Relaxed structures: Fe3Ge

In Fe3Ge, one Ge atom in 8 was replaced by Si or Ga. All runs used one cell of 32 atoms, in which the atoms and the lattice relaxed.

Fe3Ge (Fm-3m), spin-polarized, relaxed in r2SCAN:
{"group": "Fm-3m", "cell": {"a": 5.752}, "sites": [["Fe", "4a", 0, 0, 0], ["Fe", "8c", 0.25, 0.25, 0.25], ["Ge", "4b", 0, 0, 0.5]]}

Fe3Ge (Fm-3m), spin-polarized, relaxed in r2SCAN+rVV10:
{"group": "Fm-3m", "cell": {"a": 5.728}, "sites": [["Fe", "4a", 0, 0, 0], ["Fe", "8c", 0.25, 0.25, 0.25], ["Ge", "4b", 0, 0, 0.5]]}

Si substituting for Ge in Fe3Ge (Fm-3m), 1 in 8, spin-polarized, relaxed in r2SCAN:
{"group": "Fm-3m", "cell": {"a": 11.465}, "sites": [["Fe", "8c", 0.25, 0.25, 0.25], ["Fe", "24e", 0, 0, 0.2505], ["Fe", "32f", 0.1232, 0.1232, 0.3768], ["Fe", "32f", 0.125, 0.125, 0.125], ["Ge", "4a", 0, 0, 0], ["Ge", "24d", 0, 0.25, 0.25], ["Si", "4b", 0, 0, 0.5]]}

Si substituting for Ge in Fe3Ge (Fm-3m), 1 in 8, spin-polarized, relaxed in PBEsol:
{"group": "Fm-3m", "cell": {"a": 11.24}, "sites": [["Fe", "8c", 0.25, 0.25, 0.25], ["Fe", "24e", 0, 0, 0.2505], ["Fe", "32f", 0.1233, 0.1233, 0.3767], ["Fe", "32f", 0.1252, 0.1252, 0.1252], ["Ge", "4a", 0, 0, 0], ["Ge", "24d", 0, 0.25, 0.25], ["Si", "4b", 0, 0, 0.5]]}

Si substituting for Ge in Fe3Ge (Fm-3m), 1 in 8, spin-polarized, relaxed in r2SCAN+rVV10:
{"group": "Fm-3m", "cell": {"a": 11.422}, "sites": [["Fe", "8c", 0.25, 0.25, 0.25], ["Fe", "24e", 0, 0, 0.2504], ["Fe", "32f", 0.1233, 0.1233, 0.3767], ["Fe", "32f", 0.125, 0.125, 0.125], ["Ge", "4a", 0, 0, 0], ["Ge", "24d", 0, 0.25, 0.25], ["Si", "4b", 0, 0, 0.5]]}

Ga substituting for Ge in Fe3Ge (Fm-3m), 1 in 8, spin-polarized, relaxed in r2SCAN:
{"group": "Fm-3m", "cell": {"a": 11.508}, "sites": [["Fe", "8c", 0.25, 0.25, 0.25], ["Fe", "24e", 0, 0, 0.2504], ["Fe", "32f", 0.1251, 0.1251, 0.1251], ["Fe", "32f", 0.1255, 0.1255, 0.3745], ["Ga", "4b", 0, 0, 0.5], ["Ge", "4a", 0, 0, 0], ["Ge", "24d", 0, 0.25, 0.25]]}

Ga substituting for Ge in Fe3Ge (Fm-3m), 1 in 8, spin-polarized, relaxed in PBEsol:
{"group": "Fm-3m", "cell": {"a": 11.271}, "sites": [["Fe", "8c", 0.25, 0.25, 0.25], ["Fe", "24e", 0, 0, 0.2515], ["Fe", "32f", 0.1248, 0.1248, 0.1248], ["Fe", "32f", 0.1259, 0.1259, 0.3741], ["Ga", "4b", 0, 0, 0.5], ["Ge", "4a", 0, 0, 0], ["Ge", "24d", 0, 0.25, 0.25]]}

Ga substituting for Ge in Fe3Ge (Fm-3m), 1 in 8, spin-polarized, relaxed in r2SCAN+rVV10:
{"group": "Fm-3m", "cell": {"a": 11.463}, "sites": [["Fe", "8c", 0.25, 0.25, 0.25], ["Fe", "24e", 0, 0, 0.2504], ["Fe", "32f", 0.1251, 0.1251, 0.1251], ["Fe", "32f", 0.1255, 0.1255, 0.3745], ["Ga", "4b", 0, 0, 0.5], ["Ge", "4a", 0, 0, 0], ["Ge", "24d", 0, 0.25, 0.25]]}
